Relaxed structures: NiSb2

Films of NiSb2 with (010) faces were cut to different thicknesses. Each has the bulk's composition, and bare surfaces. The in-plane lattice was held at the bulk's, and all atoms relaxed.

The (010) surface of NiSb2 (Pnnm), 6.4 Å film, relaxed in LDA (CP2K):
6
Lattice="5.1292 0 0 0 3.8066 0 0 0 17.989" pbc="T T F"
Sb 1.233 0 6.61
Ni 2.476 1.903 7.599
Sb 3.985 0 8.136
Sb 1.421 1.903 9.853
Ni 5.04 0 10.39
Sb 3.797 1.903 11.379

The (010) surface of NiSb2 (Pnnm), 9.6 Å film, relaxed in LDA (CP2K):
9
Lattice="5.1292 0 0 0 3.8066 0 0 0 21.1736" pbc="T T F"
Sb 1.503 0 6.575
Ni 2.686 1.903 7.675
Sb 4.242 0 8.191
Sb 1.421 1.903 9.743
Ni 0 0 10.587
Sb 3.708 1.903 11.43
Sb 0.887 0 12.982
Ni 2.443 1.903 13.499
Sb 3.626 0 14.598

The (010) surface of NiSb2 (Pnnm), 12.7 Å film, relaxed in PBE (VASP):
12
Lattice="5.221 0 0 0 3.8955 0 0 0 24.3582" pbc="T T F"
Sb 1.407 0 6.475
Ni 2.613 1.948 7.563
Sb 4.182 0 8.129
Sb 1.32 1.948 9.687
Ni 5.109 0 10.603
Sb 3.643 1.948 11.482
Sb 1.032 0 12.876
Ni 2.498 1.948 13.755
Sb 3.93 0 14.671
Sb 1.571 1.948 16.229
Ni 0.003 0 16.795
Sb 4.018 1.948 17.883

The (010) surface of NiSb2 (Pnnm), 12.7 Å film, relaxed in LDA (CP2K):
12
Lattice="5.1292 0 0 0 3.8066 0 0 0 24.3582" pbc="T T F"
Sb 1.365 0 6.56
Ni 2.564 1.903 7.657
Sb 4.11 0 8.206
Sb 1.309 1.903 9.738
Ni 5.025 0 10.633
Sb 3.58 1.903 11.493
Sb 1.015 0 12.865
Ni 2.461 1.903 13.725
Sb 3.874 0 14.62
Sb 1.545 1.903 16.152
Ni 0 0 16.701
Sb 3.929 1.903 17.798

The (010) surface of NiSb2 (Pnnm), 15.9 Å film, relaxed in LDA (CP2K):
15
Lattice="5.1292 0 0 0 3.8066 0 0 0 27.5428" pbc="T T F"
Sb 1.496 0 6.623
Ni 2.694 1.903 7.7
Sb 4.237 0 8.251
Sb 1.433 1.903 9.777
Ni 0.019 0 10.676
Sb 3.699 1.903 11.529
Sb 1.127 0 12.9
Ni 2.565 1.903 13.771
Sb 4.002 0 14.642
Sb 1.43 1.903 16.014
Ni 5.11 0 16.866
Sb 3.696 1.903 17.766
Sb 0.893 0 19.292
Ni 2.435 1.903 19.843
Sb 3.633 0 20.92
